Tetragonal CuHg2GaTe4 from first principles

This crystal was modelled from CuHg2GaSe4 (I-4) by replacing Se by Te.

r2SCAN: meta-GGA DFT (our DFT code), gave the structure
HSE06: hybrid DFT (our DFT code), at the r2SCAN geometry

Computing times, on virtual CPUs of a shared AMD EPYC server
Method | k-points | One run
r2SCAN (our DFT code) | 6×6×6 | 2.6 min on 1 CPU
rMGGAC (VASP) | 6×6×6 | not given
r2SCAN+rVV10 (VASP) | 6×6×6 | not given
HSE06 (our DFT code) | 4×4×4 | 1.7 min on 2 CPUs
Hartree-Fock+SOC (our DFT code) | 4×4×4 | 6 min on 12 CPUs
One run is the wall time to compute the 8-atom cell from scratch, at fixed geometry with those k-points, plus any analysis of its bands, orbitals and charges, which differs between methods.

Spin-orbit coupling is left out of the properties listed below, though the crystal holds Hg and Te. For the thermal conductivity, force constants were fitted to randomly displaced supercells, with k-meshes of their own, for the phonons' Boltzmann equation with three-phonon, four-phonon and isotope scattering. The crystal is perfect, ordered and at its 0 K volume, and conduction and scattering by electrons are left out. With r2SCAN or PBEsol, half of about 90 measured crystals came within a fifth and nine in ten within a factor of 2, not counting the softest and most anharmonic, for which no value is given. Heat that tunnels between modes is added, by Wigner's formula. Where a gap was too narrow for Born charges, long-range dipole forces are left out, which in tests changed a value by up to about 10%. A learned potential lacks long-range dipole forces, and is typically 10 to 25% from DFT. A review of the runs doubts the band gap from rMGGAC (VASP), as the run may have ended in a false, metastable or unconverged electronic or spin state.

The crystal is tetragonal, I-4 (No. 82), with a = 6.326 Å, c = 12.436 Å. Its sites are Cu 2a (0, 0, 0); Ga 2c (0, 1/2, 1/4); Te 8g (0.218, 0.246, 0.1217); Hg 2b (0, 0, 1/2), 2d (1/2, 0, 1/4).

Method | Band gap (eV) | Formation energy (eV/atom) | Volume per atom (Å³) | Mean lattice thermal conductivity at 300 K (W/(m K))
r2SCAN | 0.03 | −0.271 | 31.11 | 1.44
HSE06 | 0.54 | n/a | n/a | n/a

The r2SCAN gap is so narrow that the bands may be crossed or inverted. Hartree-Fock typically makes a semiconductor's gap 5.9 eV too wide. Hartree-Fock+SOC in our DFT code disagrees on the band gap, giving 5.85 eV. PBEsol in our DFT code disagrees on the mean lattice thermal conductivity at 300 K, giving 2.01 W/(m K).

At 0 K, r2SCAN finds no imaginary vibration at the zone centre.